Relaxed structures: Te4O9

In Te4O9, one Te atom in 8 (6-fold site) was replaced by Ti, Ge or Pt. All runs used one cell of 26 atoms, in which the atoms and the lattice relaxed.

Ti substituting for Te (6-fold site) in Te4O9 (R-3), 1 in 8, relaxed in r2SCAN+rVV10 (VASP) (doubtful: two programs disagree under rev-vdW-DF2):
{"group": "R3", "cell": {"a": 9.355, "c": 13.955}, "sites": [["O", "9b", 0.0149, 0.1749, 0.2595], ["O", "9b", 0.0311, 0.7717, 0.5482], ["O", "9b", 0.0369, 0.1827, 0.9013], ["O", "9b", 0.1087, 0.4076, 0.1193], ["O", "9b", 0.1758, 0.1487, 0.7378], ["O", "9b", 0.1822, 0.7012, 0.7644], ["Te", "3a", 0, 0, 0.8195], ["Te", "9b", 0.0144, 0.2856, 0.5849], ["Te", "9b", 0.068, 0.6894, 0.0846], ["Ti", "3a", 0, 0, 0.1807]]}

Ti substituting for Te (6-fold site) in Te4O9 (R-3), 1 in 8, relaxed in rev-vdW-DF2 (VASP) (doubtful: two programs disagree under rev-vdW-DF2):
{"group": "R3", "cell": {"a": 9.412, "c": 13.951}, "sites": [["O", "9b", 0.0192, 0.1755, 0.2606], ["O", "9b", 0.023, 0.7742, 0.5485], ["O", "9b", 0.0369, 0.1848, 0.905], ["O", "9b", 0.1033, 0.4065, 0.1157], ["O", "9b", 0.1765, 0.1488, 0.7375], ["O", "9b", 0.183, 0.7015, 0.7643], ["Te", "3a", 0, 0, 0.8222], ["Te", "9b", 0.011, 0.2792, 0.5855], ["Te", "9b", 0.0716, 0.6921, 0.0821], ["Ti", "3a", 0, 0, 0.1802]]}

Ge substituting for Te (6-fold site) in Te4O9 (R-3), 1 in 8, spin-polarized, relaxed in r2SCAN+rVV10 (VASP):
{"group": "R3", "cell": {"a": 9.27, "c": 13.997}, "sites": [["Ge", "3a", 0, 0, 0.1806], ["O", "9b", 0.0173, 0.1705, 0.2616], ["O", "9b", 0.0273, 0.778, 0.5449], ["O", "9b", 0.0347, 0.1823, 0.9036], ["O", "9b", 0.0984, 0.397, 0.1152], ["O", "9b", 0.1748, 0.1528, 0.7391], ["O", "9b", 0.1836, 0.1417, 0.1034], ["Te", "3a", 0, 0, 0.8209], ["Te", "9b", 0.0075, 0.281, 0.582], ["Te", "9b", 0.0673, 0.6957, 0.0831]]}

Ge substituting for Te (6-fold site) in Te4O9 (R-3), 1 in 8, spin-polarized, relaxed in rev-vdW-DF2 (VASP):
{"group": "R3", "cell": {"a": 9.334, "c": 13.985}, "sites": [["Ge", "3a", 0, 0, 0.1813], ["O", "9b", 0.0196, 0.781, 0.5445], ["O", "9b", 0.0215, 0.1709, 0.265], ["O", "9b", 0.0359, 0.1845, 0.9062], ["O", "9b", 0.0924, 0.3933, 0.1122], ["O", "9b", 0.1763, 0.1521, 0.7374], ["O", "9b", 0.1848, 0.14, 0.1036], ["Te", "3a", 0, 0, 0.8223], ["Te", "9b", 0.0042, 0.2757, 0.5828], ["Te", "9b", 0.0707, 0.6995, 0.0804]]}

Pt substituting for Te (6-fold site) in Te4O9 (R-3), 1 in 8, spin-polarized, relaxed in r2SCAN+rVV10 (VASP):
{"group": "R3", "cell": {"a": 9.318, "c": 14.171}, "sites": [["O", "9b", 0.0182, 0.1728, 0.2662], ["O", "9b", 0.0314, 0.7741, 0.5458], ["O", "9b", 0.0369, 0.1815, 0.8997], ["O", "9b", 0.1023, 0.4001, 0.1203], ["O", "9b", 0.1763, 0.1508, 0.7374], ["O", "9b", 0.1861, 0.1468, 0.0976], ["Pt", "3a", 0, 0, 0.1827], ["Te", "3a", 0, 0, 0.8166], ["Te", "9b", 0.0215, 0.2866, 0.583], ["Te", "9b", 0.0705, 0.6914, 0.0836]]}

Pt substituting for Te (6-fold site) in Te4O9 (R-3), 1 in 8, spin-polarized, relaxed in rev-vdW-DF2 (VASP):
{"group": "R3", "cell": {"a": 9.38, "c": 14.131}, "sites": [["O", "9b", 0.0248, 0.7781, 0.545], ["O", "9b", 0.0268, 0.1752, 0.2686], ["O", "9b", 0.0375, 0.1839, 0.9035], ["O", "9b", 0.0966, 0.3964, 0.1163], ["O", "9b", 0.1775, 0.1505, 0.7364], ["O", "9b", 0.1888, 0.1434, 0.0992], ["Pt", "3a", 0, 0, 0.1829], ["Te", "3a", 0, 0, 0.8186], ["Te", "9b", 0.0167, 0.2806, 0.5831], ["Te", "9b", 0.0729, 0.695, 0.0806]]}
